Relaxed structures from a DFT study of B on Te's site in As2Te3 (C2/m)

They can include metastable forms and reference structures, such as a clean host or a free molecule. Learned potentials proposed many of the starting structures, and made any amorphous part.

A periodic cell (As20BTe29, charge -3), relaxed in r2SCAN+rVV10:
50
Lattice="-0.8559 0 9.9521 7.3066 -10.0542 0.0239 7.3066 10.0542 0.0239" pbc="T T T"
B 2.381 0.006 0.101
Te 5.286 -6.09 0.324
Te 5.356 -2.055 0.383
Te 5.395 1.975 0.45
Te 5.402 6.067 0.357
As 10.372 0.217 0.829
As 2.793 -1.709 1.304
As 2.748 1.713 1.317
As 10.251 -3.914 1.566
As 10.255 4.157 1.684
Te 7.41 -8.186 2.377
Te 7.433 7.986 2.734
Te 7.514 -4.016 2.776
Te 7.338 -0.011 2.885
Te 7.528 4.112 2.96
Te 10.961 1.979 3.309
Te 3.808 -3.956 3.398
Te 10.979 -1.927 3.351
Te 3.675 4.028 3.483
Te 3.516 0 3.612
As 0.94 0.012 4.102
As 8.49 -6.054 4.175
As 8.508 -1.948 4.287
As 8.515 1.963 4.287
As 8.697 5.982 4.497
As 5.078 5.884 5.435
As 5.033 -5.991 5.501
As 12.551 0.095 5.82
As 5.219 -1.961 5.879
As 5.248 1.917 5.919
Te 9.994 -0.028 6.479
Te 9.934 4.025 6.531
Te 10.048 -4.026 6.645
Te 2.684 -1.953 6.693
Te 2.725 2 6.749
Te 6.163 -4.108 7.116
Te 6.261 4.07 7.103
Te 6.253 8.052 7.176
Te 6.134 -7.978 7.311
Te 6.29 -0.041 7.421
As 10.893 -2.214 8.418
As 3.438 -3.923 8.559
As 3.198 0.01 8.749
As 3.56 3.863 8.717
As 10.618 1.913 8.825
Te 8.386 -2.043 9.603
Te -0.674 -0.053 9.638
Te 8.337 -6.168 9.697
Te 8.126 2.133 9.689
Te 8.274 6.203 9.704

A periodic cell (As20BTe29, charge -1), relaxed in r2SCAN+rVV10:
50
Lattice="-0.8559 0 9.9521 7.3066 -10.0542 0.0239 7.3066 10.0542 0.0239" pbc="T T T"
B 2.304 -0.001 0.126
Te 5.383 -6.007 0.327
Te 5.385 6.004 0.325
Te 5.372 -1.95 0.453
Te 5.377 1.954 0.457
As 9.708 -0.003 0.995
As 2.743 -1.708 1.337
As 2.746 1.707 1.335
As 10.242 -4.132 1.608
As 10.239 4.134 1.611
Te 7.412 -8.083 2.497
Te 7.408 8.082 2.498
Te 7.776 -0.002 2.784
Te 7.593 -4.055 2.922
Te 7.592 4.058 2.922
Te 11.175 -2.048 3.317
Te 11.167 2.048 3.324
Te 3.697 -3.945 3.459
Te 3.697 3.948 3.457
Te 3.42 0.006 3.626
As 0.856 0.001 4.108
As 8.51 -6.14 4.271
As 8.511 6.143 4.272
As 8.835 -2.058 4.419
As 8.824 2.05 4.418
As 5.021 -5.895 5.401
As 5.027 5.897 5.405
As 12.486 0 5.761
As 5.245 -1.884 5.906
As 5.245 1.884 5.907
Te 9.986 -0.002 6.489
Te 9.978 -4.031 6.631
Te 9.971 4.028 6.63
Te 2.692 -1.974 6.741
Te 2.694 1.975 6.743
Te 6.179 -4.043 7.084
Te 6.172 4.043 7.091
Te 6.13 -7.984 7.172
Te 6.133 7.988 7.176
Te 6.285 -0.001 7.451
As 10.868 -2.275 8.484
As 10.868 2.276 8.483
As 3.543 -3.79 8.72
As 3.139 0 8.742
As 3.54 3.788 8.726
Te 8.152 -2.185 9.588
Te 8.153 2.186 9.595
Te 8.302 -6.2 9.737
Te -0.763 0 9.656
Te 8.303 6.202 9.735

A periodic cell (As20BTe29, charge +1), relaxed in r2SCAN+rVV10:
50
Lattice="-0.8559 0 9.9521 7.3066 -10.0542 0.0239 7.3066 10.0542 0.0239" pbc="T T T"
Te 5.478 -2.105 0.236
Te 5.481 -6.206 0.294
Te 5.17 1.996 0.254
B 2.852 2.17 0.266
Te 5.43 6.069 0.445
Te 12.811 0.023 0.462
As 10.153 3.79 1.287
As 10.118 -3.94 1.376
As 3.083 -2.4 1.371
As 10.23 -0.035 1.377
As 2.466 1.929 2.248
Te 7.325 -3.987 2.431
Te 7.396 -0.012 2.501
Te 7.466 3.958 2.625
Te 7.556 7.857 2.896
Te 7.328 -8.244 3.074
Te 3.777 -4.168 3.28
Te 10.772 -2.046 3.399
Te 3.785 -0.112 3.369
Te 10.835 1.917 3.368
Te 3.38 4.207 3.64
As 8.207 -2.042 4.017
As 8.315 1.925 4.104
As 8.185 -5.693 4.274
As 8.587 5.845 4.29
As 1.421 -0.51 4.494
As 5.094 -1.971 5.657
As 5.387 -6.104 5.765
As 12.81 -0.079 5.821
As 5.177 1.944 5.763
As 5.475 6.019 5.787
Te 2.582 -2.14 6.469
Te 10.295 -0.097 6.54
Te 10.275 -3.912 6.635
Te 2.655 2.111 6.609
Te 10.226 3.897 6.573
Te 6.302 -3.95 7.087
Te 6.096 -0.056 7.191
Te 6.329 3.951 7.23
Te 6.39 -8.143 7.339
Te 6.46 8.022 7.346
As 10.977 1.871 8.484
As 3.694 4.283 8.488
As 3.811 -4.201 8.628
As 11.027 -1.999 8.599
As 2.486 0.66 8.894
Te 8.423 -5.969 9.459
Te 8.442 -2.049 9.495
Te 8.425 1.891 9.483
Te 8.495 5.914 9.558

A periodic cell (As20BTe29, charge +3), relaxed in r2SCAN+rVV10:
50
Lattice="-0.8559 0 9.9521 7.3066 -10.0542 0.0239 7.3066 10.0542 0.0239" pbc="T T T"
Te 5.423 -6.262 0.309
Te 5.476 -2.16 0.255
Te 5.295 2.145 0.299
B 2.985 2.229 0.26
Te 12.656 -0.02 0.362
Te 5.389 6.097 0.375
As 10.121 -3.934 1.326
As 10.105 3.791 1.323
As 3.081 -2.41 1.424
As 10.098 -0.048 1.38
As 2.577 1.95 2.226
Te 7.285 -4 2.49
Te 7.37 -0.01 2.547
Te 7.467 3.952 2.705
Te 7.4 -7.987 2.952
Te 7.594 7.927 2.985
Te 3.788 -4.197 3.302
Te 10.844 1.904 3.301
Te 10.78 -2.059 3.362
Te 3.9 -0.081 3.359
Te 3.4 4.036 3.688
As 8.231 -2.029 4.044
As 8.344 1.919 4.165
As 8.101 -5.806 4.33
As 8.594 5.882 4.324
As 1.584 -0.502 4.601
As 5.303 -6.103 5.733
As 5.147 -1.96 5.677
As 5.599 6.034 5.719
As 12.71 -0.062 5.76
As 5.267 1.906 5.828
Te 10.314 -4.015 6.369
Te 2.589 -2.099 6.502
Te 10.187 -0.102 6.507
Te 10.108 3.92 6.524
Te 2.733 2.032 6.68
Te 6.251 -3.976 7.098
Te 6.205 -0.1 7.246
Te 6.376 3.969 7.234
Te 6.292 -8.141 7.295
Te 6.405 8.052 7.313
As 10.858 1.881 8.43
As 3.679 4.3 8.384
As 10.945 -1.931 8.577
As 3.754 -4.259 8.702
As 2.699 0.652 8.986
Te 8.449 -5.998 9.419
Te 8.378 -2.095 9.499
Te 8.337 1.895 9.505
Te 8.468 5.948 9.597

A periodic cell (As20BTe29, charge -2, atomic moments summing to 0.6 μB), relaxed in r2SCAN+rVV10:
50
Lattice="-0.8559 0 9.9521 7.3066 -10.0542 0.0239 7.3066 10.0542 0.0239" pbc="T T T"
B 2.386 0.006 0.039
Te 5.299 -6.078 0.338
Te 5.355 -2.05 0.373
Te 5.399 6.066 0.371
Te 5.37 1.966 0.456
As 10.421 0.258 0.901
As 2.794 -1.68 1.269
As 2.74 1.698 1.261
As 10.26 -3.924 1.582
As 10.26 4.166 1.684
Te 7.406 -8.165 2.438
Te 7.447 8.013 2.744
Te 7.497 -4.003 2.775
Te 7.354 -0.015 2.878
Te 7.544 4.099 2.979
Te 10.984 1.964 3.31
Te 10.987 -1.932 3.361
Te 3.843 -3.991 3.451
Te 3.546 0.029 3.532
Te 3.665 4.033 3.508
As 0.967 0.017 4.121
As 8.455 -6.068 4.157
As 8.512 -1.943 4.293
As 8.525 1.947 4.284
As 8.71 5.953 4.523
As 5.038 -5.97 5.528
As 5.084 5.924 5.459
As 12.544 0.062 5.83
As 5.219 -1.954 5.864
As 5.27 1.933 5.899
Te 9.989 -0.044 6.527
Te 9.917 4.021 6.542
Te 10.037 -4.047 6.647
Te 2.685 -1.957 6.682
Te 2.745 1.998 6.722
Te 6.173 -4.101 7.115
Te 6.262 4.079 7.119
Te 6.263 8.027 7.164
Te 6.172 -8.008 7.304
Te 6.299 -0.041 7.396
As 10.823 -2.209 8.414
As 3.455 -3.933 8.568
As 3.214 0.013 8.687
As 3.572 3.885 8.724
As 10.626 1.906 8.873
Te 8.385 -2.042 9.628
Te -0.645 -0.05 9.582
Te 8.34 -6.148 9.699
Te 8.141 2.13 9.736
Te 8.297 6.174 9.72

A periodic cell (As20BTe29, atomic moments summing to 0.6 μB), relaxed in r2SCAN+rVV10:
50
Lattice="-0.8559 0 9.9521 7.3066 -10.0542 0.0239 7.3066 10.0542 0.0239" pbc="T T T"
B 2.317 -0.001 0.05
Te 5.373 -6.007 0.336
Te 5.376 6.008 0.328
Te 5.372 -1.956 0.449
Te 5.377 1.956 0.447
As 9.743 0.003 1.043
As 2.752 -1.678 1.277
As 2.753 1.681 1.273
As 10.244 -4.127 1.627
As 10.243 4.132 1.628
Te 7.425 -8.103 2.513
Te 7.421 8.106 2.51
Te 7.775 -0.005 2.782
Te 7.596 -4.046 2.932
Te 7.593 4.05 2.919
Te 11.162 -2.035 3.319
Te 11.155 2.039 3.323
Te 3.699 -3.984 3.51
Te 3.456 0.002 3.541
Te 3.71 3.979 3.499
As 0.904 0 4.119
As 8.503 -6.146 4.259
As 8.491 6.145 4.262
As 8.828 -2.044 4.429
As 8.812 2.036 4.411
As 5.041 -5.926 5.46
As 5.039 5.926 5.455
As 12.458 0.002 5.793
As 5.226 -1.893 5.878
As 5.222 1.894 5.881
Te 9.949 -0.001 6.533
Te 9.958 -4.029 6.636
Te 9.963 4.026 6.645
Te 2.677 -1.986 6.722
Te 2.674 1.986 6.72
Te 6.175 -4.043 7.091
Te 6.174 4.043 7.088
Te 6.144 -7.995 7.186
Te 6.14 7.996 7.184
Te 6.271 -0.002 7.401
As 10.797 -2.268 8.503
As 10.809 2.271 8.514
As 3.561 -3.814 8.716
As 3.155 -0.001 8.653
As 3.563 3.812 8.716
Te 8.164 -2.185 9.631
Te -0.732 0 9.615
Te 8.169 2.194 9.633
Te 8.322 -6.185 9.739
Te 8.323 6.184 9.743

A periodic cell (As20BTe29, charge +2, atomic moments summing to 0.6 μB), relaxed in r2SCAN+rVV10:
50
Lattice="-0.8559 0 9.9521 7.3066 -10.0542 0.0239 7.3066 10.0542 0.0239" pbc="T T T"
Te 5.479 -2.133 0.244
Te 5.453 -6.242 0.306
Te 5.261 2.086 0.27
B 2.942 2.201 0.253
Te 12.729 -0.011 0.403
Te 5.421 6.093 0.403
As 10.126 -3.946 1.331
As 10.127 3.786 1.312
As 3.091 -2.386 1.407
As 10.172 -0.052 1.383
As 2.521 1.936 2.219
Te 7.305 -4.016 2.434
Te 7.371 -0.016 2.522
Te 7.465 3.945 2.685
Te 7.307 -8.062 2.957
Te 7.585 7.924 2.956
Te 3.792 -4.174 3.288
Te 10.857 1.92 3.327
Te 10.763 -2.069 3.391
Te 3.879 -0.088 3.361
Te 3.419 4.103 3.593
As 8.204 -2.053 4.013
As 8.344 1.91 4.142
As 8.139 -5.817 4.248
As 8.594 5.879 4.3
As 1.548 -0.499 4.587
As 5.33 -6.089 5.733
As 5.139 -1.957 5.653
As 12.779 -0.044 5.788
As 5.258 1.942 5.776
As 5.55 6.044 5.755
Te 10.315 -3.956 6.513
Te 2.588 -2.103 6.481
Te 10.252 -0.096 6.499
Te 2.73 2.086 6.624
Te 10.149 3.91 6.551
Te 6.266 -3.956 7.093
Te 6.182 -0.066 7.196
Te 6.373 3.972 7.237
Te 6.342 -8.111 7.314
Te 6.452 8.061 7.333
As 10.909 1.87 8.446
As 3.71 4.296 8.425
As 10.989 -1.97 8.569
As 3.785 -4.246 8.68
As 2.634 0.666 8.922
Te 8.452 -5.985 9.423
Te 8.417 -2.058 9.485
Te 8.372 1.884 9.502
Te 8.484 5.951 9.587

A periodic cell (As20BTe29, charge -1), relaxed in r2SCAN+rVV10:
50
Lattice="-0.8559 0 9.9521 7.3066 -10.0542 0.0239 7.3066 10.0542 0.0239" pbc="T T T"
Te 5.539 -1.888 0.368
Te 5.481 2.011 0.431
Te 5.429 -6.03 0.456
Te 12.771 -0.089 0.521
Te 5.457 6.087 0.452
As 10.073 4.044 1.135
As 2.915 2.071 1.303
As 10.191 -3.918 1.497
As 2.846 -1.698 1.461
As 10.236 0.043 1.499
Te 7.456 -3.941 2.721
Te 7.422 0.01 2.711
Te 7.408 3.994 2.667
Te 7.509 -7.931 2.834
Te 7.736 7.924 3.008
B 2.439 -0.919 3.393
Te 3.665 4.093 3.374
Te 3.763 -4.201 3.543
Te 10.886 -2.02 3.493
Te 10.891 2.008 3.545
As 8.493 -5.914 4.242
As 8.389 2.011 4.195
As 8.389 -1.951 4.261
As 8.484 5.769 4.288
As 3.983 -1.733 4.538
As 1.361 0.435 4.535
As 5.405 2.035 5.598
As 5.295 6.035 5.838
As 5.608 -6.039 5.86
As 12.65 -0.019 5.856
Te 2.849 1.897 6.259
Te 10.166 0.01 6.705
Te 10.406 3.996 6.69
Te 10.134 -4.076 6.751
Te 2.661 -2.043 6.779
Te 6.269 0.006 7.028
Te 6.394 -3.995 7.249
Te 6.368 4.013 7.25
Te 6.395 -8.155 7.378
Te 6.245 8.02 7.363
As 3.912 -0.136 8.384
As 3.831 -3.982 8.5
As 10.875 -1.923 8.616
As 11.067 2.057 8.647
As 3.775 4.155 8.752
Te 8.298 5.839 9.318
Te 8.443 -6.054 9.65
Te 8.432 1.953 9.623
Te 8.344 -1.921 9.676
Te 1.024 0.02 9.681

A periodic cell (As20BTe29, charge -3), relaxed in r2SCAN+rVV10:
50
Lattice="-0.8559 0 9.9521 7.3066 -10.0542 0.0239 7.3066 10.0542 0.0239" pbc="T T T"
Te 5.383 -1.968 0.242
Te 5.459 -5.937 0.32
Te 5.55 2.026 0.257
Te 5.351 6.192 0.434
Te 12.624 0.082 0.542
As 2.679 -1.825 1.095
As 9.989 0.08 1.347
As 2.959 2.07 1.261
As 10.046 -3.937 1.551
As 10.091 4.055 1.561
Te 7.283 0.065 2.645
Te 7.478 4.225 2.579
Te 7.398 -4.009 2.817
Te 7.559 -7.885 2.949
Te 7.532 8 3.02
Te 3.725 -0.041 3.246
Te 3.841 4.123 3.266
Te 3.968 -3.908 3.487
Te 10.756 -1.94 3.472
Te 10.777 2.038 3.465
As 8.22 2.168 4.075
As 8.208 -1.88 4.209
As 1.261 0.07 4.243
As 8.874 -6.231 4.586
As 8.845 6.342 4.624
As 4.958 -5.701 5.377
As 4.826 1.388 5.527
As 4.978 -1.83 5.808
As 13.056 -0.007 5.965
As 5.606 5.868 6.382
Te 10.34 -3.809 6.538
Te 2.422 -2.008 6.539
Te 10.486 -0.003 6.451
Te 2.465 2.122 6.468
Te 9.995 3.99 6.659
B 5.289 -0.129 6.932
Te 7.356 0.684 6.901
Te 6.092 -3.911 7.06
Te 6.26 -7.87 7.266
Te 6.377 8.02 7.646
As 3.689 4.527 8.427
As 3.518 -4.121 8.521
As 4.055 0.054 8.567
As 11.025 2.093 8.603
As 10.884 -1.799 8.671
Te 8.265 -1.871 9.53
Te 8.484 -5.956 9.562
Te 8.298 5.963 9.578
Te 0.879 0.137 9.652
Te 8.3 2.232 9.715

A periodic cell (As20BTe29, charge -3), relaxed in r2SCAN+rVV10:
50
Lattice="-0.8559 0 9.9521 7.3066 -10.0542 0.0239 7.3066 10.0542 0.0239" pbc="T T T"
Te 5.491 -1.946 0.139
Te 5.626 2.077 0.177
Te 5.396 -5.986 0.43
Te 5.424 6.247 0.456
Te 12.614 0.095 0.649
As 2.791 -1.864 0.992
As 2.992 2.238 1.172
As 9.97 -3.943 1.409
As 9.934 0.082 1.423
As 9.791 3.934 1.621
Te 7.342 -4.061 2.633
Te 7.162 -0.032 2.591
Te 7.217 4.23 2.586
Te 7.518 -7.953 2.931
Te 7.558 8.017 3.035
Te 3.774 0.005 3.344
Te 3.785 4.151 3.255
Te 3.884 -3.962 3.488
Te 10.676 -1.892 3.451
Te 10.452 1.994 3.617
As 8.119 -1.976 4.15
As 7.858 2.01 4.204
As 1.269 0.078 4.288
As 8.79 -6.223 4.523
As 8.806 6.37 4.679
As 4.967 -5.625 5.359
As 4.735 1.478 5.443
As 4.927 -1.811 5.738
As 13.261 0.071 6.096
Te 10.717 0.032 6.433
Te 2.397 2.131 6.448
Te 10.483 -3.745 6.468
Te 2.421 -1.999 6.551
As 5.707 5.826 6.576
Te 10.06 3.945 6.707
B 5.344 -0.042 6.791
Te 7.529 0.344 6.84
Te 6.089 -3.869 7.043
Te 6.35 -7.792 7.483
Te 6.49 8.108 7.849
As 4.103 4.662 8.292
As 4.147 0.079 8.465
As 3.563 -4.208 8.559
As 11.089 2.086 8.641
As 10.962 -1.754 8.727
Te 8.277 -1.882 9.476
Te 8.44 -5.926 9.562
Te 0.945 0.119 9.617
Te 8.228 2.157 9.61
Te 8.294 5.963 9.62

A periodic cell (As20BTe29, charge -1), relaxed in r2SCAN+rVV10:
50
Lattice="-0.8559 0 9.9521 7.3066 -10.0542 0.0239 7.3066 10.0542 0.0239" pbc="T T T"
Te 5.243 1.984 0.226
Te 5.338 -1.852 0.266
Te 5.407 5.984 0.284
Te 5.553 -5.823 0.364
Te 12.737 0.003 0.446
As 2.608 -1.903 1.08
As 10.129 0.053 1.273
As 2.699 1.85 1.257
As 10.153 -4.087 1.599
As 10.444 4.135 1.706
Te 7.58 -3.918 2.863
Te 7.754 4.046 2.883
Te 7.419 7.928 2.894
Te 7.529 -7.946 2.963
Te 7.618 0.122 2.959
Te 3.563 -0.096 3.083
Te 3.878 4.006 3.31
Te 3.92 -3.857 3.46
Te 11.114 -1.901 3.53
Te 11.286 2.11 3.453
As 1.166 -0.033 4.232
As 8.506 -2.01 4.395
As 8.784 2.054 4.381
As 8.75 6.152 4.378
As 8.898 -6.243 4.593
As 4.818 6.461 5.343
As 4.794 1.375 5.473
As 5.142 -5.829 5.573
As 5.278 -1.744 5.843
As 12.642 0.199 5.824
Te 2.687 -2.023 6.476
Te 2.404 2.027 6.469
Te 9.846 -3.855 6.613
Te 10.172 0.159 6.682
Te 10.101 4.062 6.741
B 5.269 -0.043 6.992
Te 6.204 8.057 7.058
Te 6.29 -7.803 7.219
Te 6.21 -3.863 7.195
Te 6.816 1.555 7.165
As 3.763 -0.09 8.396
As 3.564 -4.009 8.545
As 10.908 -1.952 8.618
As 3.513 4.067 8.612
As 11.056 2.16 8.673
Te 8.305 5.906 9.535
Te 8.355 -5.886 9.619
Te 8.341 -1.89 9.633
Te 0.69 0.015 9.59
Te 8.519 2.225 9.868

A periodic cell (As20BTe29, charge +1), relaxed in r2SCAN+rVV10:
50
Lattice="-0.8559 0 9.9521 7.3066 -10.0542 0.0239 7.3066 10.0542 0.0239" pbc="T T T"
Te 5.541 2.174 0.35
Te 5.309 6.058 0.286
Te 5.398 -6.116 0.383
Te 12.646 0.041 0.383
Te 5.696 -2.269 0.692
As 2.957 -2.16 1.348
As 10.071 0.04 1.407
As 2.972 2.001 1.4
As 10.126 3.955 1.397
As 10.029 -4.003 1.463
Te 7.382 0.051 2.621
Te 7.404 4.079 2.643
Te 7.544 8.057 2.559
Te 7.584 -8.072 2.792
Te 7.418 -4.023 2.799
Te 3.635 -4.003 3.289
Te 10.888 -1.943 3.345
Te 3.727 0.004 3.304
Te 3.79 4.02 3.319
Te 10.797 2.102 3.469
As 8.405 6.08 4.123
As 8.373 -1.946 4.157
As 1.27 -0.032 4.163
As 8.295 2.041 4.181
As 8.735 -6.277 4.483
As 5.268 5.937 5.718
As 12.683 -0.023 5.8
As 5.529 -5.918 5.887
As 4.756 1.532 5.871
As 5.808 -1.781 6.186
Te 3.245 -1.839 6.353
Te 10.195 0.043 6.544
Te 2.272 2.06 6.454
Te 10.075 -3.953 6.559
Te 10.303 4.171 6.581
B 4.715 -0.247 7.116
Te 6.062 3.795 7.106
Te 6.291 8.002 7.262
Te 6.286 -8.054 7.357
Te 6.502 -4.036 7.586
As 10.857 1.957 8.548
As 3.464 4.225 8.455
As 3.701 -4.155 8.622
As 10.883 -1.938 8.599
As 4.169 -0.122 9.098
Te 1.593 0.002 9.275
Te 8.307 2.03 9.528
Te 8.433 6.02 9.528
Te 8.323 -1.894 9.594
Te 8.286 -6.008 9.675

A periodic cell (As20BTe29, atomic moments summing to 0.6 μB), relaxed in r2SCAN+rVV10:
50
Lattice="-0.8559 0 9.9521 7.3066 -10.0542 0.0239 7.3066 10.0542 0.0239" pbc="T T T"
Te 5.279 1.971 0.172
Te 5.371 -1.899 0.295
Te 5.408 6.004 0.274
Te 5.497 -5.852 0.403
Te 12.747 0.055 0.419
As 2.65 -1.951 1.159
As 2.755 1.861 1.232
As 10.142 0.095 1.327
As 10.147 -4.092 1.62
As 10.346 4.154 1.669
Te 7.599 -3.909 2.838
Te 7.669 4.024 2.82
Te 7.436 8.017 2.762
Te 7.535 -7.952 2.928
Te 7.63 0.105 2.938
Te 3.602 -0.08 3.081
Te 3.876 3.989 3.321
Te 3.743 -3.849 3.411
Te 11.227 2.136 3.442
Te 11.119 -1.905 3.527
As 1.192 0.007 4.211
As 8.579 6.144 4.28
As 8.518 -2.01 4.388
As 8.751 2.063 4.352
As 8.884 -6.263 4.58
As 4.839 6.472 5.357
As 4.738 1.349 5.493
As 5.294 -5.869 5.736
As 12.579 0.232 5.811
As 5.299 -1.821 5.851
Te 2.72 -2.053 6.476
Te 2.351 2.017 6.473
Te 9.855 -3.851 6.627
Te 10.123 0.165 6.678
Te 10.162 4.099 6.693
B 5.263 -0.09 6.952
Te 6.192 8.106 7.025
Te 6.799 1.496 7.173
Te 6.262 -7.848 7.322
Te 6.267 -3.866 7.301
As 3.78 -0.178 8.4
As 3.558 -4.036 8.575
As 10.901 -1.923 8.639
As 3.506 4.149 8.592
As 10.979 2.171 8.672
Te 0.814 0.012 9.546
Te 8.296 5.922 9.517
Te 8.36 -5.884 9.63
Te 8.371 -1.871 9.674
Te 8.438 2.202 9.858

A periodic cell (As20BTe29, charge +1), relaxed in r2SCAN+rVV10:
50
Lattice="-0.8559 0 9.9521 7.3066 -10.0542 0.0239 7.3066 10.0542 0.0239" pbc="T T T"
Te 5.476 -2.168 0.304
Te 5.332 -6.209 0.449
As 2.942 -1.537 0.509
Te 5.334 6.18 0.524
Te 12.541 -0.019 0.568
Te 5.327 2.265 0.667
As 10.048 -3.864 1.357
As 9.962 -0.05 1.447
As 2.729 2.33 1.402
As 10.125 3.835 1.553
Te 7.189 -4.16 2.643
Te 7.16 -0.004 2.552
Te 7.383 4.235 2.806
Te 7.268 -8.115 2.925
Te 7.621 8.08 2.992
Te 3.381 3.961 3.376
Te 3.792 -4.097 3.591
Te 10.566 -2.079 3.562
Te 3.733 -0.048 3.582
Te 10.629 1.936 3.551
As 8.025 -2.054 4.122
As 8.078 2.003 4.151
As 8.147 -6.041 4.285
As 1.18 0.043 4.44
As 8.538 6.045 4.438
As 4.95 1.697 5.203
As 4.924 -5.869 5.48
As 5.185 -2.103 5.657
As 12.84 0.002 5.976
As 5.661 6.119 5.995
Te 10.286 -0.06 6.542
Te 6.59 0.014 6.513
Te 10.369 -4.011 6.579
Te 2.782 -1.967 6.844
Te 2.839 1.996 6.823
Te 9.898 3.957 6.758
Te 6.186 -4.14 7.087
Te 6.264 -8.023 7.418
Te 6.35 4.05 7.406
Te 6.418 8.165 7.608
As 3.787 4.266 8.541
As 3.54 -4.332 8.553
As 10.953 -1.908 8.629
As 4.298 0.653 8.551
As 10.954 1.887 8.628
B 3.215 -1.032 8.824
Te 8.305 -1.96 9.516
Te 8.338 -5.94 9.568
Te 8.266 1.988 9.703
Te 8.403 6.127 9.735

A periodic cell (As20BTe29, charge +3), relaxed in HSE06:
50
Lattice="-0.8559 0 9.9521 7.3066 -10.0542 0.0239 7.3066 10.0542 0.0239" pbc="T T T"
Te 5.4 -6.255 0.303
Te 5.471 -2.199 0.251
Te 12.632 -0.013 0.344
Te 5.298 2.158 0.293
B 3.018 2.261 0.276
Te 5.367 6.096 0.349
As 10.124 -3.93 1.307
As 10.126 3.773 1.322
As 3.1 -2.444 1.412
As 10.117 -0.034 1.379
As 2.597 1.97 2.236
Te 7.305 -4.002 2.501
Te 7.388 0.005 2.542
Te 7.496 3.95 2.695
Te 7.425 -7.967 2.972
Te 7.609 7.872 3.019
Te 3.772 -4.185 3.295
Te 10.759 -2.063 3.35
Te 10.843 1.897 3.292
Te 3.854 -0.06 3.354
Te 3.379 4.02 3.692
As 8.235 -2.03 4.02
As 8.363 1.921 4.146
As 8.117 -5.789 4.322
As 8.608 5.838 4.321
As 1.583 -0.533 4.62
As 5.295 -6.102 5.733
As 5.144 -1.958 5.681
As 5.575 6.016 5.733
As 12.707 -0.059 5.782
As 5.243 1.931 5.84
Te 10.327 -4.018 6.381
Te 2.61 -2.107 6.468
Te 10.206 -0.099 6.531
Te 10.124 3.903 6.518
Te 2.736 2.039 6.696
Te 6.219 -3.964 7.079
Te 6.273 -8.117 7.286
Te 6.144 -0.085 7.253
Te 6.366 3.965 7.254
Te 6.391 8.036 7.286
As 10.849 1.881 8.427
As 3.661 4.316 8.385
As 10.938 -1.925 8.575
As 3.744 -4.266 8.699
As 2.71 0.688 8.993
Te 8.463 -5.994 9.422
Te 8.394 -2.085 9.516
Te 8.356 1.903 9.521
Te 8.481 5.925 9.609

A periodic cell (As20BTe29, charge +1), relaxed in HSE06:
50
Lattice="-0.8559 0 9.9521 7.3066 -10.0542 0.0239 7.3066 10.0542 0.0239" pbc="T T T"
Te 5.422 -2.107 0.187
Te 5.509 -6.213 0.308
Te 5.206 2.122 0.324
B 2.902 2.243 0.321
Te 12.769 -0.013 0.432
Te 5.398 6.1 0.428
As 3.057 -2.464 1.336
As 10.218 3.78 1.289
As 10.106 -3.887 1.358
As 10.22 -0.001 1.366
As 2.439 1.928 2.29
Te 7.309 -3.943 2.377
Te 7.39 0.067 2.481
Te 7.518 3.952 2.615
Te 7.553 7.799 2.923
Te 7.333 -8.483 2.995
Te 3.766 -4.167 3.248
Te 10.855 1.901 3.345
Te 10.697 -2.049 3.433
Te 3.741 -0.103 3.372
Te 3.217 4.144 3.614
As 8.134 -2.016 3.953
As 8.348 1.941 4.093
As 8.098 -5.516 4.271
As 8.61 5.817 4.275
As 1.387 -0.531 4.466
As 5.126 -1.995 5.689
As 5.424 -6.122 5.794
As 12.877 -0.077 5.839
As 5.127 1.926 5.816
As 5.459 6.011 5.795
Te 2.623 -2.14 6.43
Te 10.36 -0.092 6.527
Te 10.281 -3.926 6.608
Te 10.272 3.864 6.564
Te 2.64 2.106 6.669
Te 6.293 -3.978 7.149
Te 6.05 -0.06 7.239
Te 6.288 3.935 7.225
Te 6.481 7.998 7.327
Te 6.418 -8.151 7.355
As 11 1.852 8.452
As 3.673 4.335 8.5
As 11.017 -1.982 8.578
As 3.854 -4.22 8.653
As 2.584 0.735 8.978
Te 8.431 -5.95 9.487
Te 8.456 -2.035 9.478
Te 8.483 1.891 9.482
Te 8.52 5.853 9.545

A periodic cell (As20BTe29, charge +1), relaxed in HSE06:
50
Lattice="-0.8559 0 9.9521 7.3066 -10.0542 0.0239 7.3066 10.0542 0.0239" pbc="T T T"
Te 5.492 -2.181 0.301
Te 5.327 -6.217 0.431
As 2.974 -1.591 0.515
Te 12.52 -0.018 0.544
Te 5.298 6.19 0.516
Te 5.298 2.273 0.659
As 10.041 -3.857 1.345
As 9.967 -0.039 1.428
As 2.731 2.362 1.373
As 10.137 3.793 1.527
Te 7.158 0.007 2.565
Te 7.182 -4.158 2.657
Te 7.385 4.212 2.812
Te 7.278 -8.124 2.958
Te 7.656 8.069 3.005
Te 3.362 3.96 3.354
Te 10.541 -2.08 3.548
Te 10.642 1.945 3.524
Te 3.745 -4.09 3.609
Te 3.709 -0.037 3.593
As 8.021 -2.041 4.112
As 8.101 1.996 4.136
As 8.161 -6.032 4.271
As 1.188 0.045 4.458
As 8.516 6.013 4.45
As 4.961 1.67 5.205
As 4.873 -5.823 5.444
As 5.174 -2.094 5.662
As 12.839 0 5.99
As 5.659 6.129 6.019
Te 6.584 -0.004 6.493
Te 10.298 -0.049 6.55
Te 10.385 -4.016 6.589
Te 2.889 1.987 6.833
Te 9.904 3.958 6.771
Te 2.807 -1.968 6.864
Te 6.168 -4.135 7.044
Te 6.243 -8.039 7.446
Te 6.332 4.072 7.442
Te 6.395 8.166 7.613
As 3.54 -4.338 8.547
As 10.944 -1.897 8.633
As 4.307 0.65 8.57
As 10.99 1.889 8.614
As 3.786 4.29 8.55
B 3.232 -1.043 8.838
Te 8.326 -1.949 9.534
Te 8.337 -5.916 9.565
Te 8.273 1.983 9.716
Te 8.43 6.116 9.708
